Crystal record: Y3InGaN5 (R3m)

This crystal was derived from Sc3In2N5 (R-3m; itself made from ScN by substitution) by replacing 50% of the In by Ga in an ordered pattern, then replacing Sc by Y.

LDA: plane-wave DFT, gave the structure
HSE03: hybrid DFT, at the LDA geometry
SevenNet-l3i5: machine-learned potential, relaxed for itself

Computing times, on virtual CPUs of a shared Intel Xeon (Granite Rapids) server
Method | k-points | One run
LDA | 9×9×9 | 1.9 min on 1 CPU
r2SCAN+rVV10 | 9×9×9 | 95 s on 1 CPU
HSE03 | 5×5×5 | 3 min on 2 CPUs
SevenNet-l3i5 | n/a | under 1 s on 1 CPU
One run is the wall time to compute the 10-atom cell from scratch, at fixed geometry with those k-points, plus any analysis of its bands, orbitals and charges, which differs between methods.

The HSE03 k-mesh misses a band edge, which was reached by a step of 0.35 eV along the LDA bands. In LDA, the valence edge lies off the points of symmetry and was only roughly located, which at times puts the hole mass 10% or more off.

data_Y3InGaN5
_symmetry_space_group_name_H-M 'R3m'
_symmetry_Int_Tables_number 160
_cell_length_a 3.34
_cell_length_b 3.34
_cell_length_c 39.201
_cell_angle_alpha 90
_cell_angle_beta 90
_cell_angle_gamma 120
loop_
_atom_site_label
_atom_site_fract_x
_atom_site_fract_y
_atom_site_fract_z
N1 0 0 0.5948
N2 0 0 0.2037
N3 0 0 0.802
N4 0 0 0.4015
N5 0 0 0.9981
Y1 0 0 0.2954
Y2 0 0 0.5028
Y3 0 0 0.7008
Ga1 0 0 0.8992
In1 0 0 0.1017

Y has 6 N at 2.34 to 2.39 Å; In has 6 N at 2.33 to 2.34 Å; Ga has 6 N at 2.24 Å.

Band gap (eV): LDA gives 1.18, HSE03 gives 2.09
Formation energy (eV/atom): LDA gives −1.242, SevenNet-l3i5 gives −0.966
Volume per atom (Å³): LDA gives 12.62, SevenNet-l3i5 gives 13.42
Bulk modulus (GPa): SevenNet-l3i5 gives 180
Harmonic-mean electron mass (m_e): LDA gives 0.425
Harmonic-mean hole mass (m_e): LDA gives 0.66

In LDA the gap is indirect; the valence edge is mainly N p; the conduction edge is mainly Y d.

At 0 K, LDA finds no imaginary vibration at the zone centre.